Relaxed structures: Ta2Co3Cu3

Films of Ta2Co3Cu3 with (010) faces were cut to different thicknesses. Each has the bulk's composition, and bare surfaces. Indices refer to the conventional cell of the ordered crystal (Cm). On the tetragonal axes of the simpler crystal in which Co and Cu aren't told apart, (010) is of the type {100}. The in-plane lattice was held at the bulk's, and all atoms relaxed.

The (010) surface of Ta2Co3Cu3 (Cm), 3.6 Å film, spin-polarized, relaxed in PBEsol:
16
Lattice="8.3144 -0.0016 0 -3.1374 6.5351 0 0 0 14.7966" pbc="T T F"
Cu 5.016 2.456 6.02
Cu 3.435 5.664 6.037
Cu -0.41 1.842 6.452
Ta 2.237 3.06 6.65
Co -1.994 5.046 6.619
Ta 0.658 6.393 6.676
Co 1.698 0.816 7.215
Co 0.185 4.126 7.257
Co 5.911 0.858 7.539
Co 4.287 4.083 7.581
Ta 6.384 3.124 8.12
Ta 4.825 6.327 8.147
Co 3.731 1.778 8.178
Cu 2.178 5.109 8.345
Cu 0.847 2.398 8.759
Cu -0.71 5.724 8.777

The (010) surface of Ta2Co3Cu3 (Cm), 5.4 Å film, relaxed in PBEsol:
24
Lattice="8.3144 -0.0016 0 -3.1374 6.5351 0 0 0 16.5932" pbc="T T F"
Ta 4.09 0.079 6.501
Cu 7.518 1.623 6.512
Cu 5.062 2.495 6.535
Ta 2.522 3.126 6.504
Co -2.305 4.912 6.543
Cu 3.469 5.671 6.546
Co 1.795 0.819 6.639
Co 0.246 4.196 6.594
Co 5.775 0.783 8.297
Co 3.379 1.652 8.297
Cu 0.833 2.432 8.297
Ta 6.663 3.428 8.297
Co 4.097 3.999 8.297
Cu 1.823 4.913 8.297
Cu -0.57 5.747 8.297
Ta 5.213 6.337 8.297
Co 1.795 0.819 9.955
Co 0.246 4.196 9.999
Co -2.305 4.912 10.05
Cu 3.469 5.671 10.048
Ta 4.09 0.079 10.092
Cu 7.518 1.623 10.081
Cu 5.062 2.495 10.058
Ta 2.522 3.126 10.089

The (010) surface of Ta2Co3Cu3 (Cm), 7.2 Å film, spin-polarized, relaxed in PBEsol:
32
Lattice="8.3144 -0.0016 0 -3.1374 6.5351 0 0 0 18.3898" pbc="T T F"
Cu -0.74 1.667 6.456
Cu 5.065 2.477 6.5
Ta 2.508 3.127 6.527
Co -2.185 4.953 6.474
Cu 3.449 5.667 6.511
Ta 4.028 0.034 6.557
Co 1.736 0.83 6.663
Co 0.227 4.176 6.68
Co 5.812 0.798 8.201
Ta -1.603 3.39 8.227
Co 4.198 4.039 8.229
Ta 5.197 6.403 8.219
Co 3.362 1.64 8.251
Cu 1.809 4.892 8.346
Cu 0.87 2.424 8.363
Cu -0.632 5.752 8.416
Cu -0.78 1.625 10.044
Cu 5.094 2.483 9.974
Cu 3.458 5.691 10.027
Co 5.951 4.907 10.139
Ta 4.123 0.121 10.162
Co 1.61 0.773 10.16
Ta 2.609 3.136 10.171
Co 0.086 4.066 10.188
Co 5.953 0.907 11.709
Co 4.324 4.097 11.727
Ta 6.617 3.301 11.832
Co 3.541 1.685 11.916
Cu 0.861 2.4 11.879
Cu 1.849 4.934 11.934
Cu -0.661 5.746 11.89
Ta 5.096 6.394 11.863

The (010) surface of Ta2Co3Cu3 (Cm), 9.0 Å film, relaxed in PBEsol:
40
Lattice="8.3144 -0.0016 0 -3.1374 6.5351 0 0 0 20.1864" pbc="T T F"
Ta 4.045 0.041 6.54
Cu -0.75 1.664 6.464
Cu 5.056 2.497 6.497
Ta 2.482 3.124 6.514
Cu 3.474 5.657 6.515
Co -2.259 4.917 6.551
Co 1.769 0.827 6.652
Co 0.251 4.19 6.671
Co 5.823 0.816 8.227
Co 3.388 1.653 8.235
Ta 5.193 6.396 8.242
Cu 0.853 2.411 8.342
Ta -1.623 3.38 8.253
Co 4.192 4.033 8.282
Cu 1.838 4.918 8.326
Cu -0.627 5.749 8.383
Ta 4.172 0.134 10.093
Co 1.68 0.803 10.093
Cu 7.496 1.604 10.093
Cu 5.093 2.481 10.093
Ta 2.624 3.168 10.093
Co 0.125 4.083 10.093
Co 5.918 4.889 10.093
Cu 3.474 5.699 10.093
Cu 0.853 2.411 11.844
Cu -0.627 5.749 11.804
Ta -1.623 3.38 11.933
Co 4.192 4.033 11.904
Cu 1.838 4.918 11.86
Ta 5.193 6.396 11.944
Co 5.823 0.816 11.96
Co 3.388 1.653 11.951
Co 1.769 0.827 13.534
Co 0.251 4.19 13.515
Ta 4.045 0.041 13.647
Co -2.259 4.917 13.636
Cu -0.75 1.664 13.722
Cu 5.056 2.497 13.689
Ta 2.482 3.124 13.672
Cu 3.474 5.657 13.672
